Sc6AlB2Sb (P4/mmm)

This crystal was built from Sc6InB2Sb (P4/mmm; itself made from Sc3BPb by substitution) by replacing In by Al.

How was it computed?
PBEsol: plane-wave DFT (GPAW), gave the structure
PET-OMAD-S: machine-learned potential, relaxed for itself

Computing times, on virtual CPUs of a shared server
Method | k-points | One run
PBEsol (GPAW) | 6×6×3 | 2.4 min on 4 CPUs
PET-OMAD-S | n/a | under 1 s on 1 CPU
One run is the wall time to compute the 10-atom cell from scratch, at fixed geometry with those k-points, plus any analysis of its bands, orbitals and charges, which differs between methods.

The density of states is a broadened average over interpolated bands, and can be 20% or more from the value at the Fermi level itself.

Where are the atoms?
The crystal is tetragonal (P4/mmm). Its primitive cell in extended XYZ format, in Å:
10
Lattice="4.5893 0 0 0 4.5893 0 0 0 9.1755" pbc="T T T"
B 2.295 2.295 2.271
B 2.295 2.295 6.904
Sc 0 2.295 2.362
Sc 2.295 2.295 0
Sc 2.295 0 2.362
Sc 0 2.295 6.814
Sc 2.295 2.295 4.588
Sc 2.295 0 6.814
Al 0 0 4.588
Sb 0 0 0

What does the calculation predict?
Formation energy (eV/atom): PBEsol gives −0.530, PET-OMAD-S gives −0.520
Volume per atom (Å³): PBEsol gives 19.33, PET-OMAD-S gives 19.32
Bulk modulus (GPa): PET-OMAD-S gives 82
Density of states at E_F (states/eV per atom): PBEsol gives 0.34

It has no band gap in PBEsol, and the states at the Fermi level are mainly Sc d.

What is known of its stability?
At 0 K, PET-OMAD-S finds no imaginary vibration in a supercell of 40 atoms.